CaPbF4 (P4/mmm)

CaPbF4 was modelled from CaF2 (Fm-3m) by replacing 50% of the Ca by Mg in an ordered pattern, then replacing Mg by Pb.

We optimised the atoms and lattice with plane-wave PBE in VASP, keeping the symmetry. We then ran G0W0@PBE (VASP) and rSCAN (GPAW) on the result. For comparison we relaxed it with the machine-learned potential PET-MAD-S 1.6.

Computing times, on virtual CPUs of a shared server
Method | k-points | One run
PBE (VASP) | 7×7×5 | not given
rSCAN (GPAW) | 7×7×5 | 2.2 min on 2 CPUs
HSE06@PBE (GPAW) | 4×4×3 | 81 s on 2 CPUs
G0W0@PBE (VASP) | 3×3×2 | not given
PET-MAD-S 1.6 | n/a | under 1 s on 1 CPU
One run is the wall time to compute the 6-atom cell from scratch, at fixed geometry with those k-points, plus any analysis of its bands, orbitals and charges, which differs between methods.

The G0W0@PBE k-mesh misses a band edge, which was reached by a step of 0.11 eV along the PBE bands. Spin-orbit coupling is left out of the properties listed below, though the crystal holds Pb.

Tetragonal, P4/mmm (No. 123), with a = 4.049 Å, c = 5.835 Å
F 4i (0, 1/2, 0.268)
Pb 1a (0, 0, 0)
Ca 1d (1/2, 1/2, 1/2)

Ca has 8 F at 2.43 Å; Pb has 8 F at 2.56 Å.

At 0 K, PBE finds no imaginary vibration at the zone centre.

Property | Method and value
Band gap (eV) | PBE gives 4.50, G0W0@PBE gives 6.72, rSCAN gives 4.82
Formation energy (eV/atom) | PBE gives −3.144, PET-MAD-S 1.6 gives −3.410
Volume per atom (Å³) | PBE gives 15.94, PET-MAD-S 1.6 gives 15.42
Mean static permittivity | PBE gives 15.9
Bulk modulus (GPa) | PBE gives 72, PET-MAD-S 1.6 gives 77
Harmonic-mean electron mass (m_e) | rSCAN gives 0.865
Harmonic-mean hole mass (m_e) | PBE gives 2.46, rSCAN gives 2.43
Mean electronic permittivity | PBE gives 2.80
Shear modulus (GPa) | PBE gives 28, PET-MAD-S 1.6 gives 30
Debye temperature from elasticity (K) | PBE gives 298, PET-MAD-S 1.6 gives 306

In PBE the gap is indirect; the valence edge is mainly F p and Pb s; the conduction edge is mainly Pb p and F p.